Relaxed structures: InGaSeTe

The Se and Te atoms of InGaSeTe were arranged in different patterns on the sites that they share. All patterns used one cell of 16 atoms with 8 of these sites, and the atoms and the lattice relaxed.

InGaSeTe (P42/mcm), unstable to distortion according to a learned potential, relaxed in PBE (GPAW):
{"group": "P4_2/mcm", "cell": {"a": 8.373, "c": 6.586}, "sites": [["Ga", "2b", 0, 0, 0.25], ["Ga", "2d", 0.5, 0.5, 0.25], ["In", "4e", 0, 0.5, 0.25], ["Se", "4j", 0.1573, 0.1573, 0.5], ["Te", "4i", 0.3225, 0.3225, 0]]}
